Relaxed structures: Hf6PdAs2

One point defect at a time was put into Hf6PdAs2: As vacancy; Hf interstitial. The perfect cell has 27 atoms. Its lattice was held, and the atoms relaxed.

Hf6PdAs2 (P31m), relaxed in r2SCAN:
{"group": "P31m", "cell": {"a": 7.494, "c": 3.584}, "sites": [["As", "2b", "1/3", "2/3", 0.5], ["Hf", "3c", 0, 0.4105, 0.0002], ["Hf", "3c", 0, 0.7413, 0.5], ["Pd", "1a", 0, 0, 0.9997]]}

Hf6PdAs2 (P31m), relaxed in PBEsol:
{"group": "P31m", "cell": {"a": 7.45, "c": 3.545}, "sites": [["As", "2b", "1/3", "2/3", 0.5], ["Hf", "3c", 0, 0.4102, 0.0001], ["Hf", "3c", 0, 0.7399, 0.5], ["Pd", "1a", 0, 0, 0.9996]]}

Hf6PdAs2 (P31m), relaxed in r2SCAN+rVV10:
{"group": "P31m", "cell": {"a": 7.473, "c": 3.568}, "sites": [["As", "2b", "1/3", "2/3", 0.5001], ["Hf", "3c", 0, 0.2589, 0.5], ["Hf", "3c", 0, 0.5897, 0.9998], ["Pd", "1a", 0, 0, 0.0004]]}

A neutral As vacancy in Hf6PdAs2 (P31m), 27-atom cell, relaxed in r2SCAN:
{"group": "R3", "cell": {"a": 12.981, "c": 10.752}, "sites": [["As", "3a", 0, 0, 0.1716], ["As", "3a", 0, 0, 0.827], ["As", "9b", 0.0001, 0.6674, 0.8336], ["Hf", "9b", 0.0836, 0.2399, 0.4998], ["Hf", "9b", 0.0844, 0.2458, 0.8328], ["Hf", "9b", 0.0863, 0.2467, 0.1673], ["Hf", "9b", 0.1915, 0.7277, 0.3387], ["Hf", "9b", 0.1931, 0.7279, 0.9947], ["Hf", "9b", 0.196, 0.1365, 0.0002], ["Pd", "9b", 0.0019, 0.3346, 0.3333]]}

A neutral As vacancy in Hf6PdAs2 (P31m), 27-atom cell, relaxed in PBEsol:
{"group": "R3", "cell": {"a": 12.904, "c": 10.635}, "sites": [["As", "3a", 0, 0, 0.1707], ["As", "3a", 0, 0, 0.8274], ["As", "9b", 0.0006, 0.667, 0.5004], ["Hf", "9b", 0.0835, 0.238, 0.5], ["Hf", "9b", 0.0851, 0.2455, 0.8331], ["Hf", "9b", 0.0867, 0.2464, 0.1669], ["Hf", "9b", 0.1918, 0.7282, 0.3393], ["Hf", "9b", 0.1935, 0.7281, 0.9942], ["Hf", "9b", 0.1965, 0.1366, 0.0002], ["Pd", "9b", 0.0023, 0.3346, 0.3333]]}

A neutral As vacancy in Hf6PdAs2 (P31m), 27-atom cell, relaxed in r2SCAN+rVV10:
{"group": "R3", "cell": {"a": 12.943, "c": 10.704}, "sites": [["As", "3a", 0, 0, 0.4938], ["As", "3a", 0, 0, 0.8382], ["As", "9b", 0, 0.6674, 0.5003], ["Hf", "9b", 0.0834, 0.2394, 0.1665], ["Hf", "9b", 0.0845, 0.2457, 0.4995], ["Hf", "9b", 0.0864, 0.2467, 0.8339], ["Hf", "9b", 0.1917, 0.7278, 0.0053], ["Hf", "9b", 0.1933, 0.7279, 0.6614], ["Hf", "9b", 0.1962, 0.1365, 0.6669], ["Pd", "9b", 0.002, 0.3346, 0]]}

A neutral Hf interstitial in Hf6PdAs2 (P31m), 27-atom cell, relaxed in r2SCAN:
28
Lattice="-3.7472 -6.4904 3.5839 7.4945 0 3.5839 -3.7472 6.4904 3.5839" pbc="T T T"
Hf -1.265 1.652 1.623
Hf -1.082 -1.776 1.735
Hf 1.847 0.027 1.818
Hf 4.411 -0.39 3.436
Hf -2.422 -3.828 3.498
Hf 1.442 -2.594 3.534
Hf -0.245 -0.071 3.633
Pd 7.367 -0.092 3.608
Pd 3.636 2.13 3.613
Hf 0.996 2.595 3.573
Hf -2.258 3.772 3.643
Hf -3.178 -0.18 3.67
As -0.088 -4.435 4.853
As 3.639 -2.202 5.328
Hf 1.936 0.053 5.284
Hf 2.729 4.635 5.262
Hf 2.6 -4.899 5.402
As -3.904 -2.231 5.378
As -3.908 2.057 5.396
As -0.145 4.208 5.377
Hf -1.09 -1.939 5.527
Hf -1.146 1.628 5.539
As 3.603 2.099 5.951
Hf 1.686 -2.438 7.101
Pd -0.069 -0.086 7.102
Hf -3.185 -0.249 7.199
Hf 1.317 2.613 7.29
Hf 1.763 -0.057 9.022

A neutral Hf interstitial in Hf6PdAs2 (P31m), 27-atom cell, relaxed in PBEsol:
28
Lattice="-3.725 -6.4518 3.5452 7.4499 0 3.5452 -3.725 6.4518 3.5452" pbc="T T T"
Hf -1.266 1.651 1.616
Hf -1.074 -1.78 1.746
Hf 1.863 0.039 1.815
Hf 4.413 -0.393 3.429
Hf -2.431 -3.828 3.463
Hf 1.455 -2.555 3.5
Hf 0.974 2.585 3.543
Hf -3.152 -0.192 3.627
Hf -0.237 -0.063 3.61
Pd 7.329 -0.095 3.578
Pd 3.593 2.101 3.566
Hf -2.239 3.784 3.612
As -0.075 -4.409 4.761
Hf 1.947 0.056 5.23
Hf 2.71 4.595 5.201
Hf 2.575 -4.866 5.341
As -3.892 -2.226 5.312
As 3.62 -2.193 5.277
As -3.896 2.041 5.334
As -0.132 4.204 5.326
Hf -1.094 -1.955 5.449
Hf -1.158 1.644 5.474
As 3.591 2.095 5.909
Hf 1.66 -2.428 7.012
Pd -0.079 -0.088 7.009
Hf -3.156 -0.259 7.092
Hf 1.295 2.596 7.205
Hf 1.758 -0.059 8.906

A neutral Hf interstitial in Hf6PdAs2 (P31m), 27-atom cell, relaxed in r2SCAN+rVV10:
28
Lattice="-3.7364 -6.4716 3.5681 7.4727 0 3.5681 -3.7364 6.4716 3.5681" pbc="T T T"
Hf -1.263 1.646 1.62
Hf -1.078 -1.771 1.732
Hf 1.843 0.028 1.811
Hf 4.401 -0.386 3.423
Hf -2.418 -3.82 3.485
Hf 1.44 -2.584 3.518
Hf -0.243 -0.071 3.62
Pd 7.345 -0.092 3.591
Pd 3.626 2.124 3.597
Hf 0.995 2.585 3.559
Hf -2.252 3.766 3.628
Hf -3.167 -0.182 3.655
As -0.087 -4.424 4.825
Hf 2.72 4.619 5.239
As 3.629 -2.195 5.305
Hf 1.931 0.054 5.261
Hf 2.59 -4.883 5.378
As -3.893 -2.227 5.354
As -3.898 2.053 5.372
As -0.143 4.198 5.354
Hf -1.086 -1.937 5.5
Hf -1.146 1.626 5.512
As 3.593 2.092 5.93
Hf 1.678 -2.431 7.069
Pd -0.069 -0.085 7.07
Hf -3.172 -0.251 7.164
Hf 1.31 2.606 7.256
Hf 1.761 -0.056 8.981
